Relaxed structures: Pd5AgSi

In Pd5AgSi, one Pd atom in 20 (12-fold site) was replaced by Ni, Pt or Au. All runs used one cell of 28 atoms, in which the atoms and the lattice relaxed.

Pd5AgSi (P4/mmm), relaxed in PBEsol:
{"group": "P4/mmm", "cell": {"a": 3.926, "c": 6.831}, "sites": [["Ag", "1c", 0.5, 0.5, 0], ["Pd", "1a", 0, 0, 0], ["Pd", "4i", 0, 0.5, 0.2951], ["Si", "1b", 0, 0, 0.5]]}

Pd5AgSi (P4/mmm), relaxed in HSE06:
{"group": "P4/mmm", "cell": {"a": 3.966, "c": 6.867}, "sites": [["Ag", "1c", 0.5, 0.5, 0], ["Pd", "1a", 0, 0, 0], ["Pd", "4i", 0, 0.5, 0.2984], ["Si", "1b", 0, 0, 0.5]]}

Ni substituting for Pd (12-fold site) in Pd5AgSi (P4/mmm), 1 in 20, relaxed in r2SCAN:
{"group": "I4/mmm", "cell": {"a": 7.904, "c": 13.672}, "sites": [["Ag", "8h", 0.2474, 0.2474, 0], ["Ni", "2a", 0, 0, 0], ["Pd", "2b", 0, 0, 0.5], ["Pd", "4c", 0, 0.5, 0], ["Pd", "16n", 0, 0.2476, 0.1463], ["Pd", "16n", 0, 0.2507, 0.3514], ["Si", "4d", 0, 0.5, 0.25], ["Si", "4e", 0, 0, 0.25]]}

Ni substituting for Pd (12-fold site) in Pd5AgSi (P4/mmm), 1 in 20, relaxed in PBEsol:
{"group": "I4/mmm", "cell": {"a": 7.841, "c": 13.587}, "sites": [["Ag", "8h", 0.2475, 0.2475, 0], ["Ni", "2a", 0, 0, 0], ["Pd", "2b", 0, 0, 0.5], ["Pd", "4c", 0, 0.5, 0], ["Pd", "16n", 0, 0.2478, 0.1458], ["Pd", "16n", 0, 0.2507, 0.3523], ["Si", "4d", 0, 0.5, 0.25], ["Si", "4e", 0, 0, 0.2502]]}

Ni substituting for Pd (12-fold site) in Pd5AgSi (P4/mmm), 1 in 20, relaxed in HSE06:
{"group": "I4/mmm", "cell": {"a": 7.917, "c": 13.659}, "sites": [["Ag", "8h", 0.2474, 0.2474, 0], ["Ni", "2a", 0, 0, 0], ["Pd", "2b", 0, 0, 0.5], ["Pd", "4c", 0, 0.5, 0], ["Pd", "16n", 0, 0.2479, 0.1474], ["Pd", "16n", 0, 0.2506, 0.3505], ["Si", "4d", 0, 0.5, 0.25], ["Si", "4e", 0, 0, 0.2497]]}

Pt substituting for Pd (12-fold site) in Pd5AgSi (P4/mmm), 1 in 20, relaxed in r2SCAN:
{"group": "I4/mmm", "cell": {"a": 7.914, "c": 13.771}, "sites": [["Ag", "8h", 0.2493, 0.2493, 0.5], ["Pd", "2b", 0, 0, 0.5], ["Pd", "4c", 0, 0.5, 0], ["Pd", "16n", 0, 0.2494, 0.1481], ["Pd", "16n", 0, 0.2501, 0.3514], ["Pt", "2a", 0, 0, 0], ["Si", "4d", 0, 0.5, 0.25], ["Si", "4e", 0, 0, 0.2505]]}

Pt substituting for Pd (12-fold site) in Pd5AgSi (P4/mmm), 1 in 20, relaxed in PBEsol:
{"group": "I4/mmm", "cell": {"a": 7.853, "c": 13.671}, "sites": [["Ag", "8h", 0.2493, 0.2493, 0.5], ["Pd", "2b", 0, 0, 0.5], ["Pd", "4c", 0, 0.5, 0], ["Pd", "16n", 0, 0.2495, 0.1474], ["Pd", "16n", 0, 0.2501, 0.3522], ["Pt", "2a", 0, 0, 0], ["Si", "4d", 0, 0.5, 0.25], ["Si", "4e", 0, 0, 0.2505]]}

Pt substituting for Pd (12-fold site) in Pd5AgSi (P4/mmm), 1 in 20, relaxed in HSE06:
{"group": "I4/mmm", "cell": {"a": 7.929, "c": 13.745}, "sites": [["Ag", "8h", 0.2493, 0.2493, 0.5], ["Pd", "2b", 0, 0, 0.5], ["Pd", "4c", 0, 0.5, 0], ["Pd", "16n", 0, 0.2495, 0.1487], ["Pd", "16n", 0, 0.2499, 0.3504], ["Pt", "2a", 0, 0, 0], ["Si", "4d", 0, 0.5, 0.25], ["Si", "4e", 0, 0, 0.25]]}

Au substituting for Pd (12-fold site) in Pd5AgSi (P4/mmm), 1 in 20, relaxed in r2SCAN:
{"group": "I4/mmm", "cell": {"a": 7.921, "c": 13.827}, "sites": [["Ag", "8h", 0.2479, 0.2479, 0.5], ["Au", "2a", 0, 0, 0], ["Pd", "2b", 0, 0, 0.5], ["Pd", "4c", 0, 0.5, 0], ["Pd", "16n", 0, 0.2501, 0.1489], ["Pd", "16n", 0, 0.2503, 0.3515], ["Si", "4d", 0, 0.5, 0.25], ["Si", "4e", 0, 0, 0.2515]]}

Au substituting for Pd (12-fold site) in Pd5AgSi (P4/mmm), 1 in 20, relaxed in PBEsol:
{"group": "I4/mmm", "cell": {"a": 7.865, "c": 13.698}, "sites": [["Ag", "8h", 0.2482, 0.2482, 0.5], ["Au", "2a", 0, 0, 0], ["Pd", "2b", 0, 0, 0.5], ["Pd", "4c", 0, 0.5, 0], ["Pd", "16n", 0, 0.2502, 0.3523], ["Pd", "16n", 0, 0.2503, 0.1481], ["Si", "4d", 0, 0.5, 0.25], ["Si", "4e", 0, 0, 0.2512]]}

Au substituting for Pd (12-fold site) in Pd5AgSi (P4/mmm), 1 in 20, relaxed in HSE06:
{"group": "I4/mmm", "cell": {"a": 7.932, "c": 13.819}, "sites": [["Ag", "8h", 0.2478, 0.2478, 0.5], ["Au", "2a", 0, 0, 0], ["Pd", "2b", 0, 0, 0.5], ["Pd", "4c", 0, 0.5, 0], ["Pd", "16n", 0, 0.2499, 0.1496], ["Pd", "16n", 0, 0.2503, 0.3504], ["Si", "4d", 0, 0.5, 0.25], ["Si", "4e", 0, 0, 0.2514]]}
